BaCo2Sb2 (I4/mmm)

BaCo2Sb2 was modelled from BaRh2P2 (I4/mmm) by replacing P by Sb, then replacing Rh by Co.

Structure relaxed by PBEsol in our DFT code. Relaxed separately: the hybrid HSE06 (our DFT code), the machine-learned potential PET-OMat-S and r2SCAN (our DFT code).

Computing times, on virtual CPUs of a shared AMD EPYC server
Method | k-points | One run
PBEsol (our DFT code) | 9×9×9 | 60 s on 1 CPU
r2SCAN (our DFT code) | 9×9×9 | 56 s on 1 CPU
TM (VASP) | 9×9×9 | not given
HSE06 (our DFT code) | 7×7×7 | 49 s on 8 CPUs
HISS (our DFT code) | 7×7×7 | 44 s on 8 CPUs
PET-OMat-S | n/a | under 1 s on 1 CPU
PBEsol+DMFT (w2dynamics) | 8×8×8 | not given
One run is the wall time to compute the 5-atom cell from scratch, at fixed geometry with those k-points, plus any analysis of its bands, orbitals and charges, which differs between methods. DMFT's k-points and times are for primitive cells, which can have fewer atoms, and one run covers its bands and all the iterations of its loop.

HSE06 tends to make a metal's bands too wide and its moments too large, so a GGA is often nearer to measurement. The density of states is a broadened average over interpolated bands, and can be 20% or more from the value at the Fermi level itself. The spins were started parallel, and another order may lie lower.

Tetragonal, I4/mmm (No. 139), with a = 4.377 Å, c = 11.422 Å
Sb 4e (0, 0, 0.3540)
Co 4d (0, 1/2, 1/4)
Ba 2a (0, 0, 0)

Property | Method and value
Formation energy (eV/atom) | PBEsol gives −0.382, PET-OMat-S gives −0.356, r2SCAN gives −0.370
Spin moment per atom (μB) | PBEsol gives 0.35, HSE06 gives 0.77, r2SCAN gives 0.42
Volume per atom (Å³) | PBEsol gives 21.88, PET-OMat-S gives 23.52, r2SCAN gives 23.07
Bulk modulus (GPa) | PBEsol gives 65, PET-OMat-S gives 47, r2SCAN gives 54
Density of states at E_F (states/eV per atom) | PBEsol gives 0.65, HSE06 gives 0.28, r2SCAN gives 0.56
Shear modulus (GPa) | PBEsol gives 32, PET-OMat-S gives 23, r2SCAN gives 32

It has no band gap in PBEsol, and the states at the Fermi level are mainly Co d and Sb p. It has none in HSE06 or HISS either. The hybrid HSE06 in the program VASP has no result, as it failed a test of convergence. Dynamical mean-field theory (PBEsol+DMFT in w2dynamics; U = 7.3 eV and J = 0.88 eV on Co d; a static U of 2 eV on Sb p) describes the paramagnet at 600 K. Such results depend on U and J, and some true Mott insulators stay metals. The paramagnet is a Fermi liquid. It has a mass enhancement of 1.8 and no large unscreened d moment.

At 0 K, PBEsol finds no imaginary vibration at the zone centre, though HSE06 finds it unstable, with imaginary vibration at the zone centre (down to 60i cm⁻¹).